Relaxed structures: InGa2AlSb4

One point defect at a time was put into strained InGa2AlSb4: Al-on-Ga antisite (site 1 of 2); Al-on-In antisite; Al interstitial. The perfect cell has 32 atoms. Its lattice was held, and the atoms relaxed.

InGa2AlSb4 (Pmm2), under -2.25% of biaxial strain in the (100) plane ({100} on the underlying tetragonal axes), relaxed in PBEsol (VASP):
{"group": "Pmm2", "cell": {"a": 4.309, "b": 4.475, "c": 12.16}, "sites": [["Al", "1b", 0, 0.5, 0.0097], ["Ga", "1b", 0, 0.5, 0.4933], ["Ga", "1c", 0.5, 0, 0.2527], ["In", "1c", 0.5, 0, 0.7507], ["Sb", "1a", 0, 0, 0.1287], ["Sb", "1a", 0, 0, 0.6096], ["Sb", "1d", 0.5, 0.5, 0.37], ["Sb", "1d", 0.5, 0.5, 0.8853]]}

A neutral Al-on-Ga antisite (site 1 of 2) in InGa2AlSb4 (Pmm2), under -2.25% of biaxial strain in the (100) plane ({100} on the underlying tetragonal axes), 32-atom cell, relaxed in PBEsol (VASP):
{"group": "Fmm2", "cell": {"a": 8.949, "b": 17.235, "c": 24.32}, "sites": [["Al", "4a", 0, 0, 0.2486], ["Al", "16e", 0.2499, 0.1252, 0.3703], ["Ga", "4a", 0, 0, 0.749], ["Ga", "8c", 0, 0.2496, 0.7486], ["Ga", "16e", 0.2495, 0.125, 0.6282], ["In", "4a", 0, 0, 0.4995], ["In", "4a", 0, 0, 0.9995], ["In", "8c", 0, 0.2497, 0.9997], ["Sb", "8b", 0.25, 0.25, 0.1899], ["Sb", "8b", 0.25, 0.25, 0.4326], ["Sb", "8c", 0, 0.1248, 0.0703], ["Sb", "8c", 0, 0.125, 0.8108], ["Sb", "8c", 0, 0.1252, 0.5699], ["Sb", "8c", 0, 0.1258, 0.3109], ["Sb", "8d", 0.2483, 0, 0.6899], ["Sb", "8d", 0.2499, 0, 0.4322]]}

A neutral Al-on-In antisite in InGa2AlSb4 (Pmm2), under -2.25% of biaxial strain in the (100) plane ({100} on the underlying tetragonal axes), 32-atom cell, relaxed in PBEsol (VASP):
{"group": "Fmm2", "cell": {"a": 8.949, "b": 17.235, "c": 24.32}, "sites": [["Al", "4a", 0, 0, 0.0002], ["Al", "16e", 0.2488, 0.1238, 0.8711], ["Ga", "4a", 0, 0, 0.2486], ["Ga", "4a", 0, 0, 0.7485], ["Ga", "8c", 0, 0.2498, 0.2488], ["Ga", "16e", 0.2486, 0.1245, 0.1274], ["In", "4a", 0, 0, 0.4994], ["In", "8c", 0, 0.2487, 0.9995], ["Sb", "8b", 0.25, 0.25, 0.1893], ["Sb", "8b", 0.25, 0.25, 0.4321], ["Sb", "8c", 0, 0.1201, 0.0674], ["Sb", "8c", 0, 0.1242, 0.3114], ["Sb", "8c", 0, 0.1249, 0.8107], ["Sb", "8c", 0, 0.1256, 0.5699], ["Sb", "8d", 0.2406, 0, 0.9356], ["Sb", "8d", 0.25, 0, 0.1898]]}

A neutral Al interstitial in InGa2AlSb4 (Pmm2), under -2.25% of biaxial strain in the (100) plane ({100} on the underlying tetragonal axes), 32-atom cell, relaxed in PBEsol (VASP):
{"group": "Fmm2", "cell": {"a": 8.949, "b": 17.235, "c": 24.32}, "sites": [["Al", "4a", 0, 0, 0.5718], ["Al", "8c", 0, 0.1246, 0.3762], ["Al", "8c", 0, 0.1288, 0.8729], ["Ga", "8b", 0.25, 0.25, 0.2554], ["Ga", "8c", 0, 0.125, 0.1341], ["Ga", "8c", 0, 0.1296, 0.6369], ["Ga", "8d", 0.2465, 0, 0.2542], ["In", "8b", 0.25, 0.25, 0.005], ["In", "8d", 0.2346, 0, 0.0024], ["Sb", "4a", 0, 0, 0.1952], ["Sb", "4a", 0, 0, 0.4395], ["Sb", "4a", 0, 0, 0.6978], ["Sb", "4a", 0, 0, 0.9301], ["Sb", "8c", 0, 0.2465, 0.1986], ["Sb", "8c", 0, 0.2499, 0.4381], ["Sb", "16e", 0.2481, 0.1247, 0.3163], ["Sb", "16e", 0.2484, 0.1252, 0.0766]]}
